Relaxed structures: InGaAs2

Films of InGaAs2 with (110) faces were cut to different thicknesses. Each has the bulk's composition, and bare surfaces. The in-plane lattice was held at the bulk's, and all atoms relaxed.

InGaAs2 (I-42d), relaxed in HSE06:
{"group": "I-42d", "cell": {"a": 5.905, "c": 11.727}, "sites": [["As", "8d", 0.2257, 0.75, 0.625], ["Ga", "4b", 0, 0, 0.5], ["In", "4a", 0, 0, 0]]}

The (110) surface of InGaAs2 (I-42d), 6.2 Å film, relaxed in HSE06:
12
Lattice="7.1979 -0.0013 0 -2.3525 6.8026 0 0 0 17.3693" pbc="T T F"
As 1.275 4.341 6.275
As 5.977 0.703 6.458
In -1.011 3.274 6.958
Ga 1.401 6.651 6.989
As 2.181 0.899 8.553
Ga 6.988 0.149 8.685
In 2.21 3.552 8.685
As 4.708 4.446 8.816
Ga -0.983 3.305 10.38
In 1.421 6.687 10.411
As 6.134 0.923 10.912
As 1.159 4.178 11.094

The (110) surface of InGaAs2 (I-42d), 6.2 Å film, relaxed in PBEsol:
12
Lattice="7.1703 0 0 -2.3423 6.7769 0 0 0 17.3693" pbc="T T F"
As 1.275 4.321 6.272
As 5.96 0.686 6.458
In -1.002 3.252 6.985
Ga 1.399 6.62 7.005
As 2.16 0.899 8.543
Ga 6.943 0.162 8.685
In 2.185 3.552 8.685
As 4.684 4.442 8.826
Ga -0.972 3.292 10.365
In 1.427 6.662 10.384
As 6.126 0.919 10.911
As 1.161 4.16 11.098

The (110) surface of InGaAs2 (I-42d), 6.2 Å film, relaxed in r2SCAN:
12
Lattice="7.1861 0.0022 0 -2.3454 6.7925 0 0 0 17.3693" pbc="T T F"
As 1.274 4.338 6.273
As 5.965 0.696 6.463
In -1.012 3.266 6.961
Ga 1.402 6.638 6.986
As 2.176 0.896 8.539
Ga 6.976 0.151 8.685
In 2.204 3.551 8.685
As 4.704 4.445 8.83
Ga -0.975 3.301 10.383
In 1.423 6.684 10.409
As 6.132 0.93 10.906
As 1.157 4.174 11.097

The (110) surface of InGaAs2 (I-42d), 8.3 Å film, relaxed in HSE06:
16
Lattice="7.1979 -0.0013 0 -2.3525 6.8026 0 0 0 19.4495" pbc="T T F"
As 1.29 4.354 6.249
As 5.97 0.717 6.419
In -0.943 3.253 7.053
Ga 1.448 6.62 7.103
Ga 7.066 0.081 8.542
In 2.318 3.503 8.547
As 2.235 0.857 8.643
As 4.774 4.418 8.854
As 5.95 1.017 10.596
As 1.059 4.259 10.806
In 3.494 0.102 10.903
Ga 5.89 3.483 10.908
Ga 2.625 3.219 12.346
In -2.119 6.655 12.397
As 4.793 4.118 13.03
As 2.466 0.952 13.201

The (110) surface of InGaAs2 (I-42d), 8.3 Å film, relaxed in PBEsol:
16
Lattice="7.1703 0 0 -2.3423 6.7769 0 0 0 19.4495" pbc="T T F"
As 1.295 4.336 6.252
As 5.946 0.708 6.421
In -0.928 3.235 7.083
Ga 1.449 6.588 7.129
Ga 7.03 0.089 8.542
As 2.218 0.856 8.647
In 2.304 3.496 8.555
As 4.754 4.412 8.867
As 5.925 1.023 10.582
As 1.047 4.244 10.802
In 3.475 0.108 10.895
Ga 5.859 3.477 10.908
Ga 2.62 3.2 12.321
In -2.099 6.623 12.366
As 4.775 4.097 13.029
As 2.466 0.948 13.198

The (110) surface of InGaAs2 (I-42d), 8.3 Å film, relaxed in r2SCAN:
16
Lattice="7.1861 0.0022 0 -2.3454 6.7925 0 0 0 19.4495" pbc="T T F"
As 1.293 4.351 6.25
As 5.959 0.712 6.426
In -0.942 3.249 7.051
Ga 1.451 6.608 7.101
Ga 7.054 0.087 8.545
As 2.23 0.854 8.632
In 2.314 3.502 8.553
As 4.769 4.421 8.859
As 5.942 1.025 10.591
As 1.058 4.25 10.818
In 3.486 0.106 10.896
Ga 5.882 3.483 10.905
Ga 2.623 3.212 12.349
In -2.114 6.645 12.398
As 4.786 4.108 13.024
As 2.466 0.954 13.2

The (110) surface of InGaAs2 (I-42d), 10.4 Å film, relaxed in HSE06:
20
Lattice="7.1979 -0.0013 0 -2.3525 6.8026 0 0 0 21.5297" pbc="T T F"
As 1.328 4.317 6.257
As 6.005 0.687 6.452
In -0.921 3.234 7.013
Ga 1.47 6.593 7.072
Ga 7.073 0.077 8.606
As 2.238 0.848 8.58
In 2.318 3.489 8.594
As 4.777 4.41 8.789
As 5.995 0.982 10.673
In 3.511 0.062 10.765
Ga 5.931 3.465 10.765
As 1.1 4.216 10.856
As 4.661 4.246 12.741
In 7.08 0.069 12.936
As 2.353 1.008 12.95
Ga 2.308 3.493 12.923
In -0.935 3.215 14.517
Ga 1.517 6.659 14.458
As 1.383 4.303 15.077
As 5.974 0.734 15.273

The (110) surface of InGaAs2 (I-42d), 10.4 Å film, relaxed in PBEsol:
20
Lattice="7.1703 0 0 -2.3423 6.7769 0 0 0 21.5297" pbc="T T F"
As 1.334 4.299 6.262
As 5.986 0.675 6.464
In -0.904 3.214 7.045
Ga 1.471 6.56 7.102
Ga 7.038 0.085 8.617
As 2.222 0.846 8.585
In 2.304 3.482 8.603
As 4.757 4.403 8.799
As 5.97 0.986 10.673
In 3.495 0.064 10.765
Ga 5.904 3.456 10.765
As 1.09 4.201 10.857
As 4.635 4.231 12.731
In 7.046 0.074 12.927
As 2.34 1.012 12.944
Ga 2.29 3.485 12.912
Ga 1.522 6.632 14.428
In -0.919 3.193 14.485
As 1.389 4.287 15.065
As 5.957 0.723 15.268

The (110) surface of InGaAs2 (I-42d), 10.4 Å film, relaxed in r2SCAN:
20
Lattice="7.1861 0.0022 0 -2.3454 6.7925 0 0 0 21.5297" pbc="T T F"
As 1.331 4.314 6.256
As 5.994 0.681 6.46
In -0.919 3.229 7.014
Ga 1.472 6.58 7.072
Ga 7.062 0.082 8.61
As 2.234 0.843 8.572
In 2.313 3.486 8.597
As 4.772 4.411 8.795
As 5.987 0.99 10.669
In 3.505 0.064 10.765
Ga 5.921 3.464 10.765
As 1.095 4.208 10.861
As 4.651 4.241 12.734
In 7.067 0.074 12.933
Ga 2.304 3.489 12.92
As 2.353 1.01 12.957
In -0.931 3.211 14.516
Ga 1.523 6.651 14.458
As 1.389 4.302 15.069
As 5.964 0.733 15.274

The (110) surface of InGaAs2 (I-42d), 12.5 Å film, relaxed in HSE06:
24
Lattice="7.1979 -0.0013 0 -2.3525 6.8026 0 0 0 23.6099" pbc="T T F"
As 1.329 4.317 6.241
As 6.017 0.686 6.437
In -0.91 3.229 7.034
Ga 1.488 6.586 7.076
Ga 7.103 0.062 8.574
As 2.265 0.835 8.597
In 2.343 3.474 8.556
As 4.793 4.4 8.823
As 6.002 0.984 10.62
In 3.533 0.058 10.805
Ga 5.942 3.455 10.821
As 1.103 4.217 10.802
In 7.132 0.057 12.805
Ga 2.343 3.455 12.789
As 4.702 4.216 12.808
As 2.403 0.985 12.99
As 1.194 4.4 14.787
Ga 3.504 0.062 15.036
As 5.864 0.834 15.013
In 5.942 3.474 15.054
Ga -2.111 6.587 16.534
In 2.689 3.229 16.576
As 2.418 0.687 17.173
As 4.928 4.316 17.369

The (110) surface of InGaAs2 (I-42d), 12.5 Å film, relaxed in PBEsol:
24
Lattice="7.1703 0 0 -2.3423 6.7769 0 0 0 23.6099" pbc="T T F"
As 1.332 4.299 6.249
As 5.997 0.676 6.452
In -0.895 3.211 7.073
Ga 1.49 6.554 7.109
Ga 7.071 0.068 8.586
As 2.251 0.833 8.609
In 2.33 3.466 8.564
As 4.772 4.392 8.845
As 5.981 0.987 10.62
In 3.52 0.06 10.808
Ga 5.916 3.444 10.83
As 1.093 4.2 10.802
In 7.106 0.06 12.802
Ga 2.331 3.444 12.78
As 4.678 4.2 12.808
As 2.396 0.987 12.989
As 1.187 4.392 14.765
Ga 3.486 0.068 15.024
As 5.837 0.833 15.001
In 5.915 3.466 15.046
In 2.69 3.211 16.537
Ga -2.095 6.554 16.5
As 2.412 0.676 17.158
As 4.917 4.299 17.361

The (110) surface of InGaAs2 (I-42d), 12.5 Å film, relaxed in r2SCAN:
24
Lattice="7.1861 0.0022 0 -2.3454 6.7925 0 0 0 23.6099" pbc="T T F"
As 1.332 4.314 6.242
As 6.007 0.681 6.447
In -0.907 3.224 7.036
Ga 1.491 6.573 7.076
Ga 7.092 0.067 8.58
As 2.262 0.831 8.588
In 2.339 3.472 8.56
As 4.789 4.402 8.831
As 5.995 0.992 10.619
In 3.527 0.062 10.803
Ga 5.933 3.454 10.822
As 1.099 4.21 10.808
In 7.12 0.063 12.807
Ga 2.34 3.453 12.788
As 4.692 4.211 12.802
As 2.402 0.991 12.991
As 1.196 4.4 14.779
Ga 3.499 0.065 15.03
As 5.855 0.832 15.021
In 5.932 3.473 15.05
Ga -2.102 6.572 16.534
In 2.686 3.225 16.574
As 2.414 0.679 17.163
As 4.925 4.315 17.368
